Relaxed structures: AgBiTe2

The crystal structure of AgBiTe2 was changed from R-3m to P-3m1 or P4/mmm. The composition was held, and the atoms and the lattice relaxed within each structure's symmetry.

AgBiTe2 (R-3m), started as R-3m, relaxed in LDA (VASP):
{"group": "R-3m", "cell": {"a": 4.309, "c": 20.469}, "sites": [["Ag", "3a", 0, 0, 0], ["Bi", "3b", 0, 0, 0.5], ["Te", "6c", 0, 0, 0.2589]]}

AgBiTe2 (R-3m), started as R-3m, relaxed in MS0 (VASP):
{"group": "R-3m", "cell": {"a": 4.351, "c": 20.734}, "sites": [["Ag", "3a", 0, 0, 0], ["Bi", "3b", 0, 0, 0.5], ["Te", "6c", 0, 0, 0.2578]]}

AgBiTe2 (R-3m), started as R-3m, relaxed in MS2 (VASP):
{"group": "R-3m", "cell": {"a": 4.348, "c": 20.618}, "sites": [["Ag", "3a", 0, 0, 0], ["Bi", "3b", 0, 0, 0.5], ["Te", "6c", 0, 0, 0.2578]]}

AgBiTe2 (R-3m), started as R-3m, relaxed in vdW-DF-cx (SIESTA):
{"group": "R-3m", "cell": {"a": 4.398, "c": 20.535}, "sites": [["Ag", "3a", 0, 0, 0], ["Bi", "3b", 0, 0, 0.5], ["Te", "6c", 0, 0, 0.2586]]}

AgBiTe2 (R-3m), started as P-3m1, relaxed in LDA (VASP):
{"group": "R-3m", "cell": {"a": 4.327, "c": 20.327}, "sites": [["Ag", "3a", 0, 0, 0], ["Bi", "3b", 0, 0, 0.5], ["Te", "6c", 0, 0, 0.2591]]}

AgBiTe2 (R-3m), started as P-3m1, relaxed in MS0 (VASP):
{"group": "R-3m", "cell": {"a": 4.366, "c": 20.603}, "sites": [["Ag", "3a", 0, 0, 0], ["Bi", "3b", 0, 0, 0.5], ["Te", "6c", 0, 0, 0.2581]]}

AgBiTe2 (R-3m), started as P-3m1, relaxed in MS2 (VASP):
{"group": "R-3m", "cell": {"a": 4.36, "c": 20.501}, "sites": [["Ag", "3a", 0, 0, 0], ["Bi", "3b", 0, 0, 0.5], ["Te", "6c", 0, 0, 0.2581]]}

AgBiTe2 (R-3m), started as P-3m1, relaxed in vdW-DF-cx (SIESTA):
{"group": "R-3m", "cell": {"a": 4.412, "c": 20.371}, "sites": [["Ag", "3a", 0, 0, 0], ["Bi", "3b", 0, 0, 0.5], ["Te", "6c", 0, 0, 0.2591]]}

AgBiTe2 (P4/mmm), unstable to distortion according to a learned potential, relaxed in r2SCAN (VASP):
{"group": "P4/mmm", "cell": {"a": 4.387, "c": 6.21}, "sites": [["Ag", "1a", 0, 0, 0], ["Bi", "1d", 0.5, 0.5, 0.5], ["Te", "1b", 0, 0, 0.5], ["Te", "1c", 0.5, 0.5, 0]]}

AgBiTe2 (P4/mmm), unstable to distortion according to a learned potential, relaxed in LDA (VASP):
{"group": "P4/mmm", "cell": {"a": 4.292, "c": 6.07}, "sites": [["Ag", "1a", 0, 0, 0], ["Bi", "1d", 0.5, 0.5, 0.5], ["Te", "1b", 0, 0, 0.5], ["Te", "1c", 0.5, 0.5, 0]]}

AgBiTe2 (P4/mmm), unstable to distortion according to a learned potential, relaxed in MS0 (VASP):
{"group": "P4/mmm", "cell": {"a": 4.336, "c": 6.146}, "sites": [["Ag", "1a", 0, 0, 0], ["Bi", "1d", 0.5, 0.5, 0.5], ["Te", "1b", 0, 0, 0.5], ["Te", "1c", 0.5, 0.5, 0]]}

AgBiTe2 (P4/mmm), unstable to distortion according to a learned potential, relaxed in MS2 (VASP):
{"group": "P4/mmm", "cell": {"a": 4.326, "c": 6.116}, "sites": [["Ag", "1a", 0, 0, 0], ["Bi", "1d", 0.5, 0.5, 0.5], ["Te", "1b", 0, 0, 0.5], ["Te", "1c", 0.5, 0.5, 0]]}

AgBiTe2 (P4/mmm), unstable to distortion according to a learned potential, relaxed in vdW-DF-cx (SIESTA):
{"group": "P4/mmm", "cell": {"a": 4.353, "c": 6.153}, "sites": [["Ag", "1a", 0, 0, 0], ["Bi", "1d", 0.5, 0.5, 0.5], ["Te", "1b", 0, 0, 0.5], ["Te", "1c", 0.5, 0.5, 0]]}
